Relaxed structures: Sc5CSe4

One point defect at a time was put into Sc5CSe4: Sc vacancy (6-fold site); C interstitial; Sc interstitial. The perfect cell has 30 atoms. Its lattice was held, and the atoms relaxed.

Sc5CSe4 (I4/m), relaxed in r2SCAN:
{"group": "I4/m", "cell": {"a": 8.463, "c": 5.312}, "sites": [["C", "2b", 0, 0, 0.5], ["Sc", "2a", 0, 0, 0], ["Sc", "8h", 0.0873, 0.7474, 0.5], ["Se", "8h", 0.0939, 0.6953, 0]]}

Sc5CSe4 (I4/m), relaxed in PBEsol:
{"group": "I4/m", "cell": {"a": 8.348, "c": 5.251}, "sites": [["C", "2b", 0, 0, 0.5], ["Sc", "2a", 0, 0, 0], ["Sc", "8h", 0.0902, 0.254, 0.5], ["Se", "8h", 0.091, 0.3067, 0]]}

Sc5CSe4 (I4/m), relaxed in r2SCAN+rVV10:
{"group": "I4/m", "cell": {"a": 8.424, "c": 5.297}, "sites": [["C", "2b", 0, 0, 0.5], ["Sc", "2a", 0, 0, 0], ["Sc", "8h", 0.0881, 0.2536, 0.5], ["Se", "8h", 0.093, 0.3052, 0]]}

A neutral Sc vacancy (6-fold site) in Sc5CSe4 (I4/m), 30-atom cell, relaxed in r2SCAN:
{"group": "I4/m", "cell": {"a": 8.463, "c": 15.937}, "sites": [["C", "2b", 0, 0, 0.5], ["C", "4e", 0, 0, 0.1843], ["Sc", "4e", 0, 0, 0.3389], ["Sc", "8h", 0.0887, 0.741, 0.5], ["Sc", "16i", 0.086, 0.7516, 0.1669], ["Se", "8h", 0.0965, 0.6997, 0], ["Se", "16i", 0.0948, 0.6939, 0.3332]]}

A neutral Sc vacancy (6-fold site) in Sc5CSe4 (I4/m), 30-atom cell, relaxed in PBEsol:
{"group": "I4/m", "cell": {"a": 8.348, "c": 15.754}, "sites": [["C", "2b", 0, 0, 0.5], ["C", "4e", 0, 0, 0.1849], ["Sc", "4e", 0, 0, 0.3385], ["Sc", "8h", 0.0895, 0.7393, 0.5], ["Sc", "16i", 0.0894, 0.7499, 0.1671], ["Se", "8h", 0.0936, 0.7019, 0], ["Se", "16i", 0.091, 0.6917, 0.3333]]}

A neutral Sc vacancy (6-fold site) in Sc5CSe4 (I4/m), 30-atom cell, relaxed in r2SCAN+rVV10:
{"group": "I4/m", "cell": {"a": 8.424, "c": 15.89}, "sites": [["C", "2b", 0, 0, 0.5], ["C", "4e", 0, 0, 0.1843], ["Sc", "4e", 0, 0, 0.3389], ["Sc", "8h", 0.0889, 0.7398, 0.5], ["Sc", "16i", 0.0869, 0.7507, 0.1669], ["Se", "8h", 0.0954, 0.7009, 0], ["Se", "16i", 0.0935, 0.6933, 0.3333]]}

A neutral C interstitial in Sc5CSe4 (I4/m), 30-atom cell, relaxed in r2SCAN:
{"group": "I4/m", "cell": {"a": 8.463, "c": 15.937}, "sites": [["C", "4e", 0, 0, 0.1667], ["C", "4e", 0, 0, 0.4561], ["Sc", "2a", 0, 0, 0], ["Sc", "4e", 0, 0, 0.324], ["Sc", "8h", 0.0825, 0.7552, 0.5], ["Sc", "16i", 0.0899, 0.747, 0.1657], ["Se", "8h", 0.0961, 0.6953, 0], ["Se", "16i", 0.0951, 0.6909, 0.3323]]}

A neutral C interstitial in Sc5CSe4 (I4/m), 30-atom cell, relaxed in PBEsol:
{"group": "I4/m", "cell": {"a": 8.348, "c": 15.754}, "sites": [["C", "4e", 0, 0, 0.1657], ["C", "4e", 0, 0, 0.4557], ["Sc", "2a", 0, 0, 0], ["Sc", "4e", 0, 0, 0.3223], ["Sc", "8h", 0.0851, 0.7535, 0.5], ["Sc", "16i", 0.0926, 0.7457, 0.1658], ["Se", "8h", 0.0926, 0.6932, 0], ["Se", "16i", 0.092, 0.6893, 0.3325]]}

A neutral C interstitial in Sc5CSe4 (I4/m), 30-atom cell, relaxed in r2SCAN+rVV10:
{"group": "I4/m", "cell": {"a": 8.424, "c": 15.89}, "sites": [["C", "4e", 0, 0, 0.1665], ["C", "4e", 0, 0, 0.456], ["Sc", "2a", 0, 0, 0], ["Sc", "4e", 0, 0, 0.3236], ["Sc", "8h", 0.0833, 0.7543, 0.5], ["Sc", "16i", 0.0907, 0.7461, 0.1656], ["Se", "8h", 0.0948, 0.6947, 0], ["Se", "16i", 0.0941, 0.6905, 0.3323]]}

A neutral Sc interstitial in Sc5CSe4 (I4/m), 30-atom cell, relaxed in r2SCAN:
{"group": "I4/m", "cell": {"a": 8.463, "c": 15.937}, "sites": [["C", "2a", 0, 0, 0], ["C", "4e", 0, 0, 0.3012], ["Sc", "4e", 0, 0, 0.1628], ["Sc", "4e", 0, 0, 0.4317], ["Sc", "8h", 0.081, 0.7455, 0], ["Sc", "16i", 0.0925, 0.7415, 0.3225], ["Se", "8h", 0.0932, 0.7139, 0.5], ["Se", "16i", 0.0902, 0.691, 0.162]]}

A neutral Sc interstitial in Sc5CSe4 (I4/m), 30-atom cell, relaxed in PBEsol:
{"group": "I4/m", "cell": {"a": 8.348, "c": 15.754}, "sites": [["C", "2a", 0, 0, 0], ["C", "4e", 0, 0, 0.3005], ["Sc", "4e", 0, 0, 0.1609], ["Sc", "4e", 0, 0, 0.4313], ["Sc", "8h", 0.083, 0.744, 0], ["Sc", "16i", 0.0952, 0.7394, 0.3222], ["Se", "8h", 0.0904, 0.713, 0.5], ["Se", "16i", 0.0885, 0.6893, 0.1617]]}

A neutral Sc interstitial in Sc5CSe4 (I4/m), 30-atom cell, relaxed in r2SCAN+rVV10:
{"group": "I4/m", "cell": {"a": 8.424, "c": 15.89}, "sites": [["C", "2a", 0, 0, 0], ["C", "4e", 0, 0, 0.3011], ["Sc", "4e", 0, 0, 0.1623], ["Sc", "4e", 0, 0, 0.4317], ["Sc", "8h", 0.0818, 0.7445, 0], ["Sc", "16i", 0.0932, 0.7405, 0.3226], ["Se", "8h", 0.0921, 0.7132, 0.5], ["Se", "16i", 0.0897, 0.6908, 0.162]]}
